Mg2CdZnSe4 (P3m1)

The starting structure is that of CdSe (P6_3mc), with 1/2 of the Cd replaced by Mg and 1/4 of the Cd replaced by Zn in one ordered arrangement.

How was it computed?
Structure relaxed by PBEsol in the program VASP. Also run on that structure: the hybrid PBE0@PBE (GPAW). Relaxed separately: the machine-learned potential PET-OMAD-S+D3(BJ).

Computing times, on virtual CPUs of a shared server
Method | k-points | One run
PBEsol (VASP) | 7×7×2 | not given
r2SCAN (VASP) | 7×7×2 | not given
PBE0@PBE (GPAW) | 4×4×1 | 60 s on 2 CPUs
PET-OMAD-S+D3(BJ) | n/a | under 1 s on 1 CPU
One run is the wall time to compute the 8-atom cell from scratch, at fixed geometry with those k-points, plus any analysis of its bands, orbitals and charges, which differs between methods.

Where are the atoms?
Trigonal, P3m1 (No. 156), with a = 4.171 Å, c = 13.650 Å
Mg 1c (2/3, 1/3, 0.2542), 1b (1/3, 2/3, 0.0028)
Zn 1b (1/3, 2/3, 0.4962)
Se 1c (2/3, 1/3, 0.4435), 1b (1/3, 2/3, 0.1910), 1c (2/3, 1/3, 0.9405), 1b (1/3, 2/3, 0.6755)
Cd 1c (2/3, 1/3, 0.7480)

Mg has 4 Se at 2.55 to 2.58 Å; Zn has 4 Se at 2.45 to 2.51 Å; Cd has 4 Se at 2.60 to 2.63 Å.

What does the calculation predict?
Property | Method and value
Band gap (eV) | PBEsol gives 1.19, PBE0@PBE gives 2.93
Formation energy (eV/atom) | PBEsol gives −0.898, PET-OMAD-S+D3(BJ) gives −0.842
Volume per atom (Å³) | PBEsol gives 25.71, PET-OMAD-S+D3(BJ) gives 24.83
Bulk modulus (GPa) | PBEsol gives 52, PET-OMAD-S+D3(BJ) gives 55
Harmonic-mean electron mass (m_e) | PBEsol gives 0.125
Harmonic-mean hole mass (m_e) | PBEsol gives 0.38

In PBEsol the gap is direct; the valence edge is mainly Se p; the conduction edge is mainly Se s and Zn s.

What is known of its stability?
At 0 K, PBEsol finds no imaginary vibration at the zone centre.